Relaxed structures: In5AlN3As3

Shear strain was applied to In5AlN3As3 between [0001] and [11-20]. The strain is the decrease of the right angle between them, in hundredths of a radian. Indices refer to the conventional cell of the ordered crystal (P3m1). Only the atoms relaxed in the strained cells.

In5AlN3As3 (P3m1), +1.5% shear strain between [0001] and [11-20], relaxed in r2SCAN (VASP):
12
Lattice="0.0144 1.929 -3.3411 0.0144 1.929 3.3411 19.1233 0.1442 0" pbc="T T T"
In 2.577 1.921 -1.114
As 5.237 1.98 -1.111
In 10.255 2.023 -1.116
N 12.414 2.03 -1.114
In 15.705 2.028 -1.114
As 18.358 2.079 -1.113
Al 0.151 1.931 1.114
N 2.033 1.924 1.114
In 6.442 1.974 1.117
As 9.032 2.028 1.111
In 12.983 2.028 1.113
N 15.135 2.032 1.113

In5AlN3As3 (P3m1), +1.5% shear strain between [0001] and [11-20], relaxed in PBEsol (VASP):
12
Lattice="0.0144 1.9197 -3.3251 0.0144 1.9197 3.3251 19.1348 0.1435 0" pbc="T T T"
In 2.569 1.912 -1.108
As 5.231 1.971 -1.106
In 10.28 2.014 -1.11
N 12.43 2.019 -1.108
In 15.706 2.016 -1.108
As 18.351 2.071 -1.108
Al 0.153 1.923 1.109
N 2.043 1.916 1.108
In 6.454 1.964 1.11
As 9.039 2.02 1.106
In 12.992 2.017 1.108
N 15.141 2.02 1.108

In5AlN3As3 (P3m1), +3% shear strain between [0001] and [11-20], relaxed in r2SCAN (VASP):
12
Lattice="0.0288 1.929 -3.3411 0.0288 1.929 3.3411 19.1233 0.2883 0" pbc="T T T"
In 2.592 1.911 -1.113
As 5.25 2.031 -1.109
In 10.27 2.121 -1.116
N 12.429 2.131 -1.115
In 15.72 2.127 -1.116
As 18.372 2.227 -1.113
Al 0.166 1.931 1.114
N 2.047 1.919 1.114
In 6.457 2.018 1.118
As 9.047 2.131 1.111
In 12.997 2.128 1.112
N 15.149 2.134 1.111

In5AlN3As3 (P3m1), +3% shear strain between [0001] and [11-20], relaxed in PBEsol (VASP):
12
Lattice="0.0288 1.9197 -3.3251 0.0288 1.9197 3.3251 19.1348 0.287 0" pbc="T T T"
In 2.583 1.897 -1.108
As 5.244 2.019 -1.103
In 10.295 2.119 -1.111
N 12.445 2.123 -1.11
In 15.721 2.115 -1.11
As 18.365 2.216 -1.107
Al 0.168 1.92 1.109
N 2.057 1.906 1.109
In 6.469 2.005 1.113
As 9.054 2.129 1.105
In 13.006 2.119 1.107
N 15.156 2.122 1.106

In5AlN3As3 (P3m1), +4.5% shear strain between [0001] and [11-20], relaxed in r2SCAN (VASP):
12
Lattice="0.0432 1.929 -3.3411 0.0432 1.929 3.3411 19.1233 0.4325 0" pbc="T T T"
In 2.606 1.902 -1.112
As 5.263 2.082 -1.102
In 10.284 2.216 -1.119
N 12.444 2.232 -1.117
In 15.735 2.227 -1.118
As 18.386 2.376 -1.111
Al 0.18 1.932 1.115
N 2.061 1.914 1.114
In 6.471 2.063 1.124
As 9.06 2.231 1.108
In 13.012 2.228 1.109
N 15.164 2.237 1.108

In5AlN3As3 (P3m1), +4.5% shear strain between [0001] and [11-20], relaxed in PBEsol (VASP):
12
Lattice="0.0432 1.9197 -3.3251 0.0432 1.9197 3.3251 19.1348 0.4304 0" pbc="T T T"
In 2.597 1.885 -1.106
As 5.257 2.067 -1.097
In 10.31 2.22 -1.115
N 12.46 2.225 -1.112
In 15.736 2.212 -1.113
As 18.379 2.364 -1.106
Al 0.182 1.92 1.111
N 2.072 1.898 1.11
In 6.484 2.046 1.119
As 9.067 2.236 1.101
In 13.021 2.22 1.104
N 15.171 2.223 1.103
